Crystal record: Mn4Fe2PbGa (P-4m2)

Mn4Fe2PbGa was derived from Mn4Fe2GeSi (P-4m2) by replacing Ge by Pb, then replacing Si by Ga.

How was it computed?
We optimised the atoms and lattice with plane-wave PBEsol in VASP, keeping the symmetry. We then ran r2SCAN (VASP) on the result. For comparison we relaxed it with the machine-learned potential SevenNet-l3i5.

Computing times, on virtual CPUs of a shared AMD EPYC server
Method | k-points | One run
PBEsol (VASP) | 9×9×6 | not given
r2SCAN (VASP) | 9×9×6 | not given
SevenNet-l3i5 | n/a | under 1 s on 1 CPU
PBEsol+DMFT (w2dynamics) | 12×12×6 | 9.2 min on 16 CPUs
One run is the wall time to compute the 8-atom cell from scratch, at fixed geometry with those k-points, plus any analysis of its bands, orbitals and charges, which differs between methods. DMFT's k-points and times are for primitive cells, which can have fewer atoms, and one run covers its bands and all the iterations of its loop.

The cell's proportions changed by 26% as it relaxed. The formation energy's elemental references include antiferromagnetic fcc Mn. Bulk Mn4Fe2PbGa was computed with parallel spins. At its relaxed geometry under PBEsol, one antiparallel start ends about 100 meV per magnetic atom lower, so the moment, gap and stability given are not the ground state's.

Where are the atoms?
The crystal is tetragonal (P-4m2). Its primitive cell in extended XYZ format, in Å:
8
Lattice="0 3.7778 0 -3.7778 0 0 0 0 7.0969" pbc="T T T"
Ga 0 0 3.548
Mn 0 0 0
Mn -1.889 1.889 3.548
Mn 0 1.889 1.939
Mn -1.889 0 5.158
Fe 0 1.889 5.154
Fe -1.889 0 1.942
Pb -1.889 1.889 0

What does the calculation predict?
Formation energy (eV/atom): PBEsol gives 0.230, SevenNet-l3i5 gives 0.211
Spin moment per atom (μB): PBEsol gives 1.34, r2SCAN gives 2.14
Volume per atom (Å³): PBEsol gives 12.66, SevenNet-l3i5 gives 13.95
Bulk modulus (GPa): SevenNet-l3i5 gives 95

It has no band gap in PBEsol, and the states at the Fermi level are mainly Mn d and Fe d. In GPAW, PBEsol gives a spin moment per atom of 1.21 μB. Dynamical mean-field theory (PBEsol+DMFT in w2dynamics; U = 6.6 eV and J = 0.82 eV on Fe d; U = 6 eV and J = 0.76 eV on Mn d) describes the paramagnet at 600 K. Such results depend on U and J. The paramagnet is a bad metal, in which d electrons of Mn scatter too strongly to form quasiparticles, so it has no mass enhancement. It has unscreened d moments of up to 2.9 μB.

What is known of its stability?
At 0 K, SevenNet-l3i5 finds a vibration that is very soft or unstable. In PBEsol it is unstable against its elements.